Relaxed structures: In3GaPSb3

In In3GaPSb3, a fraction x of the Ga atoms was replaced by Al. Every composition used one cell of 16 atoms with 2 of these sites, and the atoms and the lattice relaxed.

In3GaPSb3 (Amm2), relaxed in WC (SIESTA):
{"group": "Amm2", "cell": {"a": 4.43, "b": 8.904, "c": 12.609}, "sites": [["Ga", "2a", 0, 0, 0.5003], ["In", "2a", 0, 0, 0.9882], ["In", "4e", 0.5, 0.2361, 0.7566], ["P", "2b", 0.5, 0, 0.8758], ["Sb", "2b", 0.5, 0, 0.3819], ["Sb", "4d", 0, 0.2422, 0.6203]]}

In6AlGaP2Sb6 (Imm2), relaxed in PBEsol (VASP):
{"group": "Imm2", "cell": {"a": 8.835, "b": 8.873, "c": 12.562}, "sites": [["Al", "2a", 0, 0, 0.5002], ["Ga", "2b", 0, 0.5, 0.0005], ["In", "2a", 0, 0, 0.9876], ["In", "2b", 0, 0.5, 0.4877], ["In", "8e", 0.25, 0.2358, 0.7568], ["P", "4c", 0.25, 0.5, 0.3758], ["Sb", "4c", 0.2488, 0.5, 0.8818], ["Sb", "4d", 0, 0.2432, 0.6207], ["Sb", "4d", 0, 0.2577, 0.1202]]}

In6AlGaP2Sb6 (Imm2), relaxed in WC (SIESTA):
{"group": "Imm2", "cell": {"a": 8.87, "b": 8.907, "c": 12.609}, "sites": [["Al", "2a", 0, 0, 0.5001], ["Ga", "2b", 0, 0.5, 0.0003], ["In", "2a", 0, 0, 0.988], ["In", "2b", 0, 0.5, 0.4882], ["In", "8e", 0.2499, 0.2363, 0.7566], ["P", "4c", 0.25, 0.5, 0.3758], ["Sb", "4c", 0.2495, 0.5, 0.8819], ["Sb", "4d", 0, 0.2426, 0.6205], ["Sb", "4d", 0, 0.2577, 0.1203]]}

In3AlPSb3 (Amm2), relaxed in PBEsol (VASP):
{"group": "Amm2", "cell": {"a": 4.425, "b": 8.88, "c": 12.566}, "sites": [["Al", "2a", 0, 0, 0.5002], ["In", "2a", 0, 0, 0.9876], ["In", "4e", 0.5, 0.2359, 0.7567], ["P", "2b", 0.5, 0, 0.8757], ["Sb", "2b", 0.5, 0, 0.3815], ["Sb", "4d", 0, 0.2433, 0.6207]]}

In3AlPSb3 (Amm2), relaxed in WC (SIESTA):
{"group": "Amm2", "cell": {"a": 4.44, "b": 8.91, "c": 12.609}, "sites": [["Al", "2a", 0, 0, 0.5], ["In", "2a", 0, 0, 0.9881], ["In", "4e", 0.5, 0.2364, 0.7566], ["P", "2b", 0.5, 0, 0.8758], ["Sb", "2b", 0.5, 0, 0.382], ["Sb", "4d", 0, 0.2427, 0.6205]]}
